Relaxed structures from a DFT study of Fe on B's site in BAs (F-43m); neutral

They can include metastable forms, forms that only their symmetry keeps from distorting, and reference structures, such as a clean host or a free molecule. Many lattices were held, and may come from another functional.

A supercell with the defect (32 As, 31 B and 1 Fe atoms, net moment 1 μB), relaxed in r2SCAN:
64
Lattice="0 9.573 0 -9.573 0 0 0 0 9.573" pbc="T T T"
B -4.786 0 -0.001
Fe 0.001 0 0
B -7.154 2.419 0
B -4.786 4.787 -0.001
B 0.001 4.787 -0.001
B -2.417 7.155 0
As -3.59 1.195 1.194
As -5.969 3.604 1.197
As -1.194 3.591 1.194
As -8.378 5.983 1.194
As -3.603 5.97 1.197
As -5.982 8.379 1.194
As -8.295 1.279 1.277
As -1.277 8.295 1.277
B -7.155 0.001 2.417
B -2.417 0 2.417
B -9.572 2.419 2.417
B -4.784 2.393 2.391
B -7.18 4.788 2.391
B -2.391 4.786 2.391
B -4.787 7.181 2.391
B 0 7.155 2.417
As -5.969 1.199 3.603
As -1.194 1.195 3.59
As -8.374 3.604 3.603
As -3.588 3.589 3.588
As -5.984 5.985 3.588
As -1.198 5.97 3.603
As -8.378 8.379 3.59
As -3.603 8.375 3.603
B -4.786 0 4.786
B 0.001 0 4.786
B -7.18 2.393 4.787
B -2.391 2.392 4.784
B -4.786 4.787 4.786
B 0.001 4.787 4.786
B -7.18 7.181 4.784
B -2.391 7.181 4.787
As -8.378 1.195 5.982
As -3.603 1.199 5.969
As -5.984 3.589 5.984
As -1.198 3.604 5.969
As -8.374 5.97 5.969
As -3.588 5.985 5.984
As -5.969 8.375 5.969
As -1.194 8.379 5.982
B -7.155 0 7.155
B -2.417 0.001 7.155
B -4.787 2.393 7.18
B 0 2.418 7.154
B -7.18 4.786 7.18
B -2.392 4.788 7.18
B -4.784 7.181 7.18
B 0.001 7.156 7.154
As -1.277 1.278 8.295
As -8.295 8.296 8.295
As -5.982 1.195 8.378
As -8.378 3.591 8.377
As -3.603 3.604 8.374
As -5.969 5.97 8.374
As -1.194 5.983 8.377
As -3.59 8.379 8.378
B -2.417 2.418 9.572
B -7.155 7.156 9.572

A supercell with the defect (32 As, 31 B and 1 Fe atoms, net moment 1 μB), relaxed in r2SCAN:
64
Lattice="0 9.573 0 -9.573 0 0 0 0 9.573" pbc="T T T"
B -2.399 2.406 0.006
B -4.789 4.785 0.009
B -2.433 7.14 0.02
B -7.167 7.174 0.006
Fe -0.026 9.547 0.026
As -3.585 1.187 1.2
As -8.291 1.282 1.226
As -5.97 3.603 1.194
As -1.195 3.595 1.195
As -8.386 5.988 1.2
As -3.613 5.96 1.201
As -5.978 8.378 1.195
As -1.31 8.263 1.31
B -4.783 2.392 2.386
B -0.006 2.406 2.399
B -7.181 4.79 2.386
B -2.395 4.784 2.395
B -0.02 7.14 2.433
B -4.789 7.178 2.395
B -7.167 9.567 2.399
B -2.433 9.553 2.433
As -5.973 1.198 3.598
As -1.2 1.187 3.585
As -8.375 3.6 3.598
As -3.589 3.585 3.589
As -5.988 5.984 3.589
As -1.201 5.96 3.613
As -8.386 8.373 3.585
As -3.613 8.372 3.613
B -9.569 0.004 4.782
B -7.177 2.396 4.782
B -2.386 2.392 4.783
B -4.785 4.788 4.785
B -0.009 4.785 4.789
B -7.181 7.187 4.783
B -2.395 7.178 4.789
B -4.789 9.564 4.789
As -8.374 1.199 5.975
As -3.598 1.198 5.973
As -5.982 3.591 5.982
As -1.194 3.603 5.97
As -8.375 5.975 5.973
As -3.589 5.984 5.988
As -5.97 8.379 5.97
As -1.195 8.378 5.978
B -7.142 0.007 7.142
B -9.566 2.431 7.142
B -4.782 2.396 7.177
B -7.177 4.791 7.177
B -2.386 4.79 7.181
B -4.783 7.187 7.181
B -0.006 7.174 7.167
B -2.399 9.567 7.167
As -1.226 1.282 8.291
As -8.291 8.347 8.291
As -5.975 1.199 8.374
As -8.374 3.598 8.374
As -3.598 3.6 8.375
As -5.973 5.975 8.375
As -1.2 5.988 8.386
As -3.585 8.373 8.386
B -4.782 0.004 9.569
B -7.142 2.431 9.566
B -9.569 4.791 9.569

A supercell with the defect (108 As, 107 B and 1 Fe atoms, net moment 1 μB), relaxed in r2SCAN:
216
Lattice="0 14.3596 0 -14.3596 0 0 0 0 14.3596" pbc="T T T"
B -4.786 -0.001 0.001
B -2.402 2.407 0.002
B -4.791 4.793 0.001
B -7.181 7.178 0.002
B -2.394 7.18 0
B -9.567 9.568 0.001
B -4.808 9.552 0.004
B -0.001 9.573 0.001
B -2.444 11.916 0.016
B -11.952 11.957 0.002
B -7.18 11.966 0
Fe -0.038 14.322 0.038
As -8.374 1.198 1.196
As -3.587 1.188 1.199
As -13.077 1.283 1.224
As -10.743 3.617 1.193
As -5.982 3.589 1.197
As -1.194 3.595 1.194
As -13.162 5.986 1.196
As -8.371 5.988 1.196
As -3.591 5.984 1.197
As -10.77 8.377 1.197
As -5.994 8.366 1.199
As -1.199 8.375 1.199
As -3.625 10.734 1.203
As -13.172 10.772 1.199
As -8.376 10.769 1.197
As -10.765 13.166 1.194
As -5.984 13.161 1.199
As -1.318 13.041 1.318
B -7.18 0 2.394
B -9.569 2.397 2.391
B -4.785 2.39 2.391
B -0.002 2.407 2.402
B -11.963 4.791 2.391
B -7.179 4.787 2.392
B -2.392 4.787 2.392
B -9.573 7.181 2.393
B -4.79 7.176 2.395
B 0 7.18 2.394
B -11.97 9.575 2.391
B -7.183 9.569 2.395
B -2.4 9.562 2.4
B -0.016 11.916 2.444
B -9.572 11.967 2.392
B -4.797 11.959 2.4
B -2.444 14.343 2.444
B -11.952 14.357 2.402
As -10.759 1.2 3.599
As -5.984 1.194 3.593
As -1.199 1.188 3.587
As -13.16 3.601 3.599
As -8.374 3.591 3.591
As -3.588 3.586 3.588
As -10.768 5.985 3.591
As -5.984 5.98 3.591
As -1.197 5.984 3.591
As -13.165 8.375 3.593
As -8.38 8.376 3.591
As -3.595 8.369 3.595
As -1.203 10.734 3.625
As -10.773 10.772 3.588
As -5.991 10.765 3.595
As -13.172 13.16 3.587
As -8.376 13.162 3.591
As -3.625 13.157 3.625
B -9.567 -0.001 4.791
B -0.001 -0.001 4.786
B -11.965 2.394 4.787
B -7.179 2.394 4.786
B -2.391 2.39 4.785
B -9.572 4.787 4.785
B -4.785 4.784 4.785
B -0.001 4.793 4.791
B -11.966 7.181 4.786
B -7.18 7.179 4.786
B -2.395 7.176 4.79
B -9.576 9.574 4.785
B -4.789 9.57 4.789
B -0.004 9.552 4.808
B -11.97 11.968 4.785
B -7.183 11.965 4.79
B -2.4 11.959 4.797
B -4.808 14.356 4.808
As -13.163 1.196 5.981
As -8.373 1.198 5.985
As -3.593 1.194 5.984
As -10.767 3.592 5.982
As -5.982 3.589 5.982
As -1.197 3.589 5.982
As -13.161 5.987 5.985
As -8.376 5.983 5.983
As -3.591 5.98 5.984
As -10.77 8.377 5.982
As -5.985 8.374 5.985
As -1.199 8.366 5.994
As -13.165 10.767 5.984
As -8.38 10.768 5.984
As -3.595 10.765 5.991
As -10.77 13.162 5.982
As -5.994 13.161 5.994
As -1.199 13.161 5.984
B -11.964 0.002 7.177
B -2.394 0 7.18
B -14.358 2.395 7.177
B -9.57 2.396 7.176
B -4.786 2.394 7.179
B -11.964 4.789 7.176
B -7.178 4.787 7.178
B -2.392 4.787 7.179
B -9.572 7.181 7.178
B -4.786 7.179 7.18
B -0.002 7.178 7.181
B -11.966 9.574 7.179
B -7.18 9.573 7.18
B -2.395 9.569 7.183
B -9.573 11.967 7.179
B -4.79 11.965 7.183
B 0 11.966 7.18
B -7.181 14.358 7.181
As -10.765 1.199 8.371
As -5.985 1.198 8.373
As -1.196 1.198 8.374
As -13.161 3.595 8.371
As -8.375 3.592 8.375
As -3.591 3.591 8.374
As -10.768 5.985 8.375
As -5.983 5.983 8.376
As -1.196 5.988 8.371
As -13.161 8.375 8.373
As -8.376 8.377 8.376
As -3.591 8.376 8.38
As -10.768 10.769 8.374
As -5.984 10.768 8.38
As -1.197 10.768 8.376
As -13.162 13.164 8.374
As -8.371 13.163 8.371
As -3.591 13.162 8.376
B -14.356 0.004 9.569
B -9.557 0.003 9.557
B -4.791 -0.001 9.567
B -11.962 2.398 9.564
B -7.176 2.396 9.57
B -2.391 2.397 9.569
B -14.356 4.803 9.556
B -9.571 4.789 9.571
B -4.785 4.787 9.572
B -11.964 7.183 9.57
B -7.178 7.181 9.572
B -2.393 7.181 9.573
B -9.572 9.575 9.572
B -4.785 9.574 9.576
B -0.001 9.568 9.567
B -11.963 11.969 9.569
B -7.179 11.967 9.573
B -2.392 11.967 9.572
As -1.193 3.617 10.743
As -10.743 13.166 10.743
As -13.156 1.203 10.757
As -8.371 1.199 10.765
As -3.599 1.2 10.759
As -10.767 3.593 10.767
As -5.982 3.592 10.767
As -13.161 5.989 10.765
As -8.375 5.985 10.768
As -3.591 5.985 10.768
As -10.767 8.378 10.767
As -5.982 8.377 10.77
As -1.197 8.377 10.77
As -13.16 10.761 10.759
As -8.374 10.769 10.768
As -3.588 10.772 10.773
As -5.982 13.162 10.77
As -1.194 13.166 10.765
B -11.924 0.008 11.924
B -14.351 2.436 11.924
B -7.177 0.002 11.964
B -9.564 2.398 11.962
B -4.787 2.394 11.965
B -11.962 4.795 11.962
B -7.176 4.789 11.964
B -2.391 4.791 11.963
B -14.358 7.182 11.964
B -9.57 7.183 11.964
B -4.786 7.181 11.966
B -11.965 9.573 11.965
B -7.179 9.574 11.966
B -2.391 9.575 11.97
B -9.569 11.969 11.963
B -4.785 11.968 11.97
B -0.003 11.957 11.952
B -2.402 14.357 11.952
As -1.224 1.283 13.077
As -13.077 13.136 13.077
As -10.757 1.203 13.156
As -5.981 1.196 13.163
As -13.156 3.602 13.156
As -8.371 3.595 13.161
As -3.599 3.601 13.16
As -10.765 5.989 13.161
As -5.985 5.986 13.161
As -1.196 5.986 13.162
As -13.163 8.378 13.163
As -8.373 8.375 13.161
As -3.593 8.375 13.165
As -10.759 10.761 13.16
As -5.984 10.767 13.165
As -1.199 10.772 13.172
As -8.374 13.164 13.162
As -3.587 13.16 13.172
B -9.569 0.004 14.356
B -11.924 2.436 14.351
B -7.177 2.395 14.358
B -14.356 4.791 14.356
B -9.557 4.803 14.356
B -11.964 7.182 14.358

A supercell with the defect (32 As, 31 B and 1 Fe atoms, net moment 1 μB), relaxed in HSE06:
64
Lattice="0 9.5368 0 -9.5368 0 0 0 0 9.5368" pbc="T T T"
B -2.393 2.4 0.005
B -4.771 4.766 0.008
B -7.137 7.144 0.005
B -2.428 7.109 0.021
Fe -0.025 9.512 0.025
As -3.571 1.181 1.196
As -8.241 1.296 1.239
As -5.945 3.592 1.19
As -1.191 3.581 1.191
As -3.602 5.935 1.196
As -8.356 5.965 1.196
As -5.956 8.346 1.191
As -1.321 8.216 1.321
B -4.764 2.383 2.377
B -0.005 2.4 2.393
B -7.153 4.773 2.377
B -2.385 4.765 2.385
B -0.021 7.109 2.428
B -4.771 7.151 2.385
B -7.137 9.531 2.393
B -2.428 9.516 2.428
As -5.949 1.194 3.585
As -1.196 1.181 3.571
As -8.343 3.588 3.585
As -3.576 3.572 3.576
As -1.196 5.935 3.602
As -5.965 5.961 3.576
As -8.356 8.341 3.571
As -3.602 8.341 3.602
B -9.533 0.003 4.764
B -7.149 2.388 4.763
B -2.377 2.383 4.764
B -4.766 4.77 4.766
B -0.008 4.766 4.771
B -7.153 7.16 4.764
B -2.385 7.151 4.771
B -4.771 9.529 4.771
As -3.585 1.194 5.949
As -1.19 3.592 5.945
As -8.343 5.951 5.949
As -5.945 8.347 5.945
As -8.342 1.195 5.952
As -5.96 3.577 5.96
As -3.576 5.961 5.965
As -1.191 8.346 5.956
B -7.111 0.009 7.111
B -9.527 2.426 7.111
B -4.763 2.388 7.149
B -7.149 4.774 7.149
B -0.005 7.144 7.137
B -2.393 9.531 7.137
B -2.377 4.773 7.153
B -4.764 7.16 7.153
As -1.239 1.296 8.241
As -8.241 8.298 8.241
As -5.952 1.195 8.342
As -8.342 3.585 8.342
As -3.585 3.588 8.343
As -5.949 5.951 8.343
As -1.196 5.965 8.356
As -3.571 8.341 8.356
B -4.764 0.003 9.533
B -7.111 2.426 9.527
B -9.533 4.773 9.533

A supercell with the defect (32 As, 31 B and 1 Fe atoms, net moment 1 μB), relaxed in PBEsol:
64
Lattice="0 9.5552 0 -9.5552 0 0 0 0 9.5552" pbc="T T T"
B -2.393 2.401 0.008
B -4.78 4.776 0.009
B -2.427 7.128 0.014
B -7.154 7.162 0.008
Fe -0.033 9.522 0.033
As -3.578 1.185 1.197
As -8.282 1.273 1.216
As -5.96 3.595 1.193
As -1.192 3.589 1.192
As -8.37 5.977 1.197
As -3.605 5.95 1.199
As -5.966 8.363 1.192
As -1.306 8.249 1.306
B -4.774 2.388 2.381
B -0.008 2.401 2.393
B -7.167 4.781 2.381
B -2.389 4.776 2.389
B -0.014 7.128 2.427
B -4.779 7.166 2.389
B -7.154 9.548 2.393
B -2.427 9.541 2.427
As -5.963 1.197 3.59
As -1.197 1.185 3.578
As -8.358 3.592 3.59
As -3.582 3.579 3.582
As -5.976 5.973 3.582
As -1.199 5.95 3.605
As -8.37 8.359 3.578
As -3.605 8.356 3.605
B -9.551 0.004 4.772
B -7.163 2.392 4.773
B -2.381 2.388 4.774
B -4.776 4.78 4.776
B -0.009 4.776 4.78
B -7.167 7.174 4.774
B -2.389 7.166 4.779
B -4.78 9.546 4.78
As -8.358 1.197 5.965
As -3.59 1.197 5.963
As -5.971 3.584 5.971
As -1.193 3.595 5.96
As -8.358 5.965 5.963
As -3.582 5.973 5.976
As -5.96 8.362 5.96
As -1.192 8.363 5.966
B -7.13 0.01 7.13
B -9.545 2.426 7.13
B -4.773 2.392 7.163
B -7.163 4.782 7.163
B -2.381 4.781 7.167
B -4.774 7.174 7.167
B -0.008 7.162 7.154
B -2.393 9.548 7.154
As -1.216 1.273 8.282
As -8.282 8.339 8.282
As -5.965 1.197 8.358
As -8.358 3.59 8.358
As -3.59 3.592 8.358
As -5.963 5.965 8.358
As -1.197 5.977 8.37
As -3.578 8.359 8.37
B -7.13 2.426 9.545
B -4.772 0.004 9.551
B -9.551 4.783 9.551
